Relaxed structures: TiMo2

In TiMo2, every Ti atom was replaced by Ni or Ta. Each began in the structure of TiMo2, and the atoms and the lattice relaxed within its symmetry.

TiMo2 (I4/mmm), relaxed in PBEsol (GPAW):
{"group": "I4/mmm", "cell": {"a": 3.113, "c": 9.485}, "sites": [["Mo", "4e", 0, 0, 0.1726], ["Ti", "2b", 0, 0, 0.5]]}

NiMo2 (I4/mmm), unstable to distortion according to a learned potential, relaxed in PBE (VASP):
{"group": "I4/mmm", "cell": {"a": 3.208, "c": 8.401}, "sites": [["Mo", "4e", 0, 0, 0.169], ["Ni", "2b", 0, 0, 0.5]]}

NiMo2 (I4/mmm), unstable to distortion according to a learned potential, relaxed in r2SCAN (VASP):
{"group": "I4/mmm", "cell": {"a": 3.19, "c": 8.358}, "sites": [["Mo", "4e", 0, 0, 0.1684], ["Ni", "2b", 0, 0, 0.5]]}

NiMo2 (I4/mmm), held on the lattice of TiMo2, relaxed in PBEsol (GPAW):
{"group": "I4/mmm", "cell": {"a": 3.113, "c": 9.484}, "sites": [["Mo", "4e", 0, 0, 0.1727], ["Ni", "2b", 0, 0, 0.5]]}

NiMo2 (I4/mmm), held on the lattice of TiMo2, relaxed in PBE (VASP):
{"group": "I4/mmm", "cell": {"a": 3.148, "c": 9.606}, "sites": [["Mo", "4e", 0, 0, 0.1748], ["Ni", "2b", 0, 0, 0.5]]}

NiMo2 (I4/mmm), held on the lattice of TiMo2, relaxed in r2SCAN (VASP):
{"group": "I4/mmm", "cell": {"a": 3.139, "c": 9.592}, "sites": [["Mo", "4e", 0, 0, 0.1745], ["Ni", "2b", 0, 0, 0.5]]}
